Relaxed structures: Cd2SeTe

In Cd2SeTe, one Cd atom in 14 (next to 3 Se and 1 Te) was replaced by V or Au. All runs used one cell of 28 atoms, in which the atoms and the lattice relaxed.

V substituting for Cd (next to 3 Se and 1 Te) in Cd2SeTe (R3m), 1 in 14, spin-polarized, relaxed in PBEsol (GPAW):
{"group": "R3", "cell": {"a": 11.721, "c": 21.587}, "sites": [["Cd", "3a", 0, 0, 0.4228], ["Cd", "9b", 0.0474, 0.8122, 0.0882], ["Cd", "9b", 0.0489, 0.8097, 0.5995], ["Cd", "9b", 0.1406, 0.4273, 0.9343], ["Cd", "9b", 0.1463, 0.4321, 0.4253], ["Se", "3a", 0, 0, 0.3015], ["Se", "9b", 0.0452, 0.8197, 0.9657], ["Se", "9b", 0.1452, 0.4304, 0.3036], ["Te", "3a", 0, 0, 0.8146], ["Te", "9b", 0.0453, 0.807, 0.4698], ["Te", "9b", 0.1425, 0.4277, 0.8045], ["V", "3a", 0, 0, 0.9378]]}

Au substituting for Cd (next to 3 Se and 1 Te) in Cd2SeTe (R3m), 1 in 14, relaxed in PBEsol (GPAW) (doubtful):
{"group": "R3", "cell": {"a": 11.662, "c": 21.755}, "sites": [["Au", "3a", 0, 0, 0.9321], ["Cd", "3a", 0, 0, 0.423], ["Cd", "9b", 0.0466, 0.8058, 0.6011], ["Cd", "9b", 0.0473, 0.8091, 0.0882], ["Cd", "9b", 0.144, 0.4258, 0.9345], ["Cd", "9b", 0.1447, 0.4322, 0.4227], ["Se", "3a", 0, 0, 0.3028], ["Se", "9b", 0.0463, 0.8133, 0.9687], ["Se", "9b", 0.1418, 0.4288, 0.3024], ["Te", "3a", 0, 0, 0.8084], ["Te", "9b", 0.0487, 0.8095, 0.4718], ["Te", "9b", 0.1429, 0.4289, 0.8052]]}
